Relaxed structures: CaCu4Al8

In CaCu4Al8, one Al atom in 16 (14-fold site) was replaced by Sn, Hg or Pb. All runs used one cell of 26 atoms, in which the atoms and the lattice relaxed.

CaCu4Al8 (C2/m), relaxed in r2SCAN:
{"group": "C2/m", "cell": {"a": 10.147, "b": 8.771, "c": 5.099, "beta": 120.15}, "sites": [["Al", "4g", 0, 0.3481, 0], ["Al", "4h", 0, 0.2205, 0.5], ["Al", "4i", 0.1519, 0.5, 0.6519], ["Al", "4i", 0.2209, 0, 0.7209], ["Ca", "2a", 0, 0, 0], ["Cu", "4e", 0.25, 0.25, 0], ["Cu", "4f", 0.25, 0.25, 0.5]]}

CaCu4Al8 (C2/m), relaxed in PBEsol:
{"group": "C2/m", "cell": {"a": 10.13, "b": 8.751, "c": 5.094, "beta": 120.17}, "sites": [["Al", "4g", 0, 0.347, 0], ["Al", "4h", 0, 0.2197, 0.5], ["Al", "4i", 0.153, 0.5, 0.653], ["Al", "4i", 0.2201, 0, 0.7202], ["Ca", "2a", 0, 0, 0], ["Cu", "4e", 0.25, 0.25, 0], ["Cu", "4f", 0.25, 0.25, 0.5]]}

CaCu4Al8 (C2/m), relaxed in HSE06:
{"group": "C2/m", "cell": {"a": 10.223, "b": 8.832, "c": 5.141, "beta": 120.18}, "sites": [["Al", "4g", 0, 0.348, 0], ["Al", "4h", 0, 0.2207, 0.5], ["Al", "4i", 0.152, 0.5, 0.652], ["Al", "4i", 0.2211, 0, 0.7212], ["Ca", "2a", 0, 0, 0], ["Cu", "4e", 0.25, 0.25, 0], ["Cu", "4f", 0.25, 0.25, 0.5]]}

Sn substituting for Al (14-fold site) in CaCu4Al8 (C2/m), 1 in 16, relaxed in r2SCAN:
26
Lattice="-4.3923 4.45 2.5688 4.3923 4.45 2.5688 4.3923 4.4476 -7.7022" pbc="T T T"
Al 2.44 4.422 -5.132
Al 4.406 6.331 -5.141
Cu 6.581 11.023 -3.886
Cu 2.207 6.579 -3.811
Cu 6.577 6.671 -3.845
Al 1.318 4.449 -2.567
Ca 4.384 4.449 -2.567
Al 0.004 6.938 -2.57
Al 4.397 7.526 -2.523
Al 1.939 8.886 -2.506
Al 4.401 10.259 -2.525
Cu 2.207 2.319 -1.323
Cu 2.198 6.681 -1.271
Al 0.008 3.088 -0.039
Al 2.44 4.476 -0.001
Al 0.004 5.821 -0.041
Al 4.396 6.41 0.006
Al 3.067 8.899 0.002
Cu 2.189 2.324 1.322
Cu 2.185 6.676 1.28
Cu 2.198 11.117 1.276
Al 1.939 8.911 2.51
Sn -1.361 4.45 2.569
Al 1.37 4.45 2.569
Ca 4.378 4.45 2.569
Al 0.014 7.016 2.576

Sn substituting for Al (14-fold site) in CaCu4Al8 (C2/m), 1 in 16, relaxed in PBEsol:
26
Lattice="-4.3812 4.4403 2.5659 4.3812 4.4403 2.5659 4.3812 4.4384 -7.6943" pbc="T T T"
Al 2.44 4.411 -5.126
Al 4.394 6.309 -5.136
Cu 6.565 11.001 -3.882
Cu 2.2 6.565 -3.808
Cu 6.561 6.657 -3.842
Al 1.324 4.439 -2.564
Ca 4.372 4.439 -2.564
Al 0.003 6.928 -2.568
Al 4.384 7.499 -2.529
Al 1.927 8.866 -2.504
Al 4.388 10.249 -2.531
Cu 2.2 2.313 -1.321
Cu 2.191 6.667 -1.27
Al 0.007 3.07 -0.031
Al 2.44 4.467 -0.002
Al 0.003 5.82 -0.033
Al 4.384 6.391 0.005
Al 3.05 8.88 0.002
Cu 2.184 2.318 1.32
Cu 2.18 6.662 1.28
Cu 2.191 11.092 1.273
Al 1.927 8.893 2.508
Sn -1.362 4.44 2.566
Al 1.38 4.44 2.566
Ca 4.371 4.44 2.566
Al 0.013 7.01 2.573

Sn substituting for Al (14-fold site) in CaCu4Al8 (C2/m), 1 in 16, relaxed in HSE06:
26
Lattice="-4.4211 4.4857 2.5904 4.4211 4.4857 2.5904 4.4211 4.4824 -7.7654" pbc="T T T"
Al 2.452 4.456 -5.173
Al 4.437 6.376 -5.184
Cu 6.62 6.727 -3.878
Cu 6.625 11.112 -3.915
Cu 2.223 6.633 -3.845
Al 1.326 4.484 -2.588
Ca 4.412 4.484 -2.588
Al 0.004 6.991 -2.591
Al 4.427 10.345 -2.55
Al 4.424 7.582 -2.548
Al 1.954 8.955 -2.525
Cu 2.223 2.335 -1.33
Cu 2.213 6.733 -1.281
Al 0.006 3.109 -0.034
Al 2.452 4.512 -0.002
Al 0.003 5.871 -0.037
Al 4.425 6.463 0.006
Al 3.087 8.97 0.003
Cu 2.204 2.341 1.33
Cu 2.199 6.727 1.293
Cu 2.213 11.206 1.287
Al 1.954 8.984 2.531
Sn -1.37 4.486 2.59
Al 1.38 4.486 2.59
Ca 4.408 4.486 2.59
Al 0.016 7.077 2.6

Hg substituting for Al (14-fold site) in CaCu4Al8 (C2/m), 1 in 16, relaxed in r2SCAN:
26
Lattice="-4.3863 4.405 2.5746 4.3863 4.405 2.5746 4.3863 4.407 -7.7273" pbc="T T T"
Al 2.439 4.389 -5.152
Al 4.379 6.345 -5.155
Cu 6.562 10.924 -3.905
Cu 2.197 6.516 -3.818
Al 1.329 4.406 -2.576
Ca 4.382 4.406 -2.576
Al 0.01 6.869 -2.58
Al 1.943 8.814 -2.563
Al 4.394 10.155 -2.551
Al 4.388 7.46 -2.55
Cu 2.197 2.297 -1.335
Cu 2.2 6.622 -1.277
Cu 2.187 11.005 -1.28
Al 0.008 3.062 -0.027
Al 2.439 4.424 -0.001
Al 0.001 5.757 -0.029
Al 4.396 6.348 0.002
Al 3.047 8.811 -0.002
Cu 2.176 2.293 1.327
Cu 2.187 6.617 1.277
Cu 2.2 11 1.273
Ca -4.385 4.405 2.575
Hg -1.345 4.405 2.575
Al 1.367 4.405 2.575
Al -0.007 6.872 2.577
Al 1.943 8.808 2.559

Hg substituting for Al (14-fold site) in CaCu4Al8 (C2/m), 1 in 16, relaxed in PBEsol:
26
Lattice="-4.3764 4.3949 2.5682 4.3764 4.3949 2.5682 4.3764 4.3989 -7.7114" pbc="T T T"
Al 2.441 4.379 -5.14
Al 4.368 6.324 -5.145
Cu 6.546 10.904 -3.896
Cu 2.19 6.505 -3.814
Al 1.334 4.397 -2.572
Ca 4.372 4.397 -2.572
Al 0.01 6.863 -2.576
Al 4.377 7.435 -2.551
Al 1.932 8.795 -2.565
Al 4.382 10.142 -2.554
Cu 2.19 2.289 -1.33
Cu 2.195 6.609 -1.276
Cu 2.183 10.981 -1.281
Al 0.006 3.047 -0.021
Al 2.441 4.415 -0.003
Al 0.001 5.754 -0.024
Al 4.386 6.326 0.001
Al 3.031 8.792 -0.003
Cu 2.169 2.285 1.321
Cu 2.183 6.603 1.274
Cu 2.195 10.975 1.269
Ca -4.375 4.395 2.568
Hg -1.339 4.395 2.568
Al 1.374 4.395 2.568
Al -0.009 6.864 2.57
Al 1.932 8.789 2.558

Hg substituting for Al (14-fold site) in CaCu4Al8 (C2/m), 1 in 16, relaxed in HSE06:
26
Lattice="-4.4216 4.4282 2.5948 4.4216 4.4282 2.5948 4.4216 4.433 -7.7923" pbc="T T T"
Al 2.458 4.415 -5.194
Al 4.416 6.385 -5.198
Cu 2.213 6.559 -3.855
Cu 6.616 10.991 -3.937
Al 1.341 4.431 -2.599
Ca 4.417 4.431 -2.599
Al 0.01 6.904 -2.603
Al 4.421 7.503 -2.579
Al 1.957 8.862 -2.584
Al 4.426 10.209 -2.583
Cu 2.213 2.303 -1.342
Cu 2.219 6.657 -1.29
Cu 2.207 11.066 -1.294
Al 0.005 3.081 -0.02
Al 2.458 4.446 -0.003
Al 0 5.786 -0.024
Al 4.432 6.386 0
Al 3.069 8.859 -0.004
Cu 2.194 2.299 1.334
Cu 2.207 6.651 1.286
Cu 2.219 11.061 1.282
Ca -4.419 4.428 2.595
Hg -1.354 4.428 2.595
Al 1.384 4.428 2.595
Al -0.006 6.905 2.595
Al 1.957 8.855 2.576

Pb substituting for Al (14-fold site) in CaCu4Al8 (C2/m), 1 in 16, relaxed in r2SCAN:
26
Lattice="-4.3913 4.4766 2.5832 4.3913 4.4766 2.5832 4.3913 4.4758 -7.7481" pbc="T T T"
Al 2.434 4.437 -5.162
Al 4.412 6.348 -5.176
Cu 6.578 6.711 -3.864
Cu 6.586 11.035 -3.933
Cu 2.213 6.562 -3.806
Al 1.314 4.476 -2.582
Ca 4.378 4.476 -2.582
Al 0.007 6.972 -2.587
Al 4.39 7.565 -2.532
Al 1.936 8.937 -2.49
Al 4.404 10.326 -2.535
Cu 2.213 2.39 -1.359
Cu 2.191 6.727 -1.267
Al 0.012 3.103 -0.047
Al 2.434 4.516 -0.003
Al -0.001 5.864 -0.05
Al 4.398 6.457 0.006
Al 3.064 8.953 0.001
Cu 2.186 6.717 1.282
Cu 2.191 11.179 1.269
Cu 2.195 2.394 1.352
Al 1.936 8.968 2.492
Pb -1.382 4.477 2.583
Al 1.387 4.477 2.583
Ca 4.374 4.477 2.583
Al 0.021 7.081 2.594

Pb substituting for Al (14-fold site) in CaCu4Al8 (C2/m), 1 in 16, relaxed in PBEsol:
26
Lattice="-4.382 4.4663 2.578 4.382 4.4663 2.578 4.382 4.4667 -7.7346" pbc="T T T"
Al 2.436 4.426 -5.151
Al 4.401 6.326 -5.167
Cu 6.565 6.696 -3.86
Cu 6.572 11.013 -3.925
Cu 2.206 6.55 -3.802
Al 1.32 4.466 -2.578
Ca 4.368 4.466 -2.578
Al 0.006 6.963 -2.583
Al 4.379 7.537 -2.539
Al 1.924 8.916 -2.488
Al 4.392 10.313 -2.542
Cu 2.206 2.383 -1.354
Cu 2.185 6.713 -1.265
Al 0.01 3.086 -0.037
Al 2.436 4.507 -0.006
Al -0.003 5.862 -0.039
Al 4.388 6.437 0.005
Al 3.05 8.933 0
Cu 2.19 2.386 1.346
Cu 2.184 6.703 1.282
Cu 2.185 11.152 1.264
Al 1.924 8.95 2.488
Pb -1.379 4.466 2.578
Al 1.4 4.466 2.578
Ca 4.367 4.466 2.578
Al 0.019 7.073 2.588

Pb substituting for Al (14-fold site) in CaCu4Al8 (C2/m), 1 in 16, relaxed in HSE06:
26
Lattice="-4.4225 4.5085 2.6038 4.4225 4.5085 2.6038 4.4225 4.5086 -7.8113" pbc="T T T"
Al 2.447 4.469 -5.202
Al 4.446 6.388 -5.219
Cu 6.634 11.118 -3.961
Cu 6.625 6.764 -3.899
Cu 2.229 6.615 -3.843
Al 1.323 4.509 -2.604
Ca 4.408 4.509 -2.604
Al 0.006 7.02 -2.608
Al 4.419 7.618 -2.561
Al 4.431 10.402 -2.564
Al 1.951 9 -2.508
Cu 2.229 2.403 -1.364
Cu 2.206 6.774 -1.278
Al 0.009 3.123 -0.039
Al 2.447 4.548 -0.006
Al -0.004 5.907 -0.043
Al 4.429 6.505 0.005
Al 3.086 9.017 0
Cu 2.203 6.761 1.295
Cu 2.206 11.26 1.278
Cu 2.212 2.407 1.357
Al 1.951 9.034 2.508
Pb -1.387 4.509 2.604
Al 1.401 4.509 2.604
Ca 4.407 4.509 2.604
Al 0.024 7.138 2.615
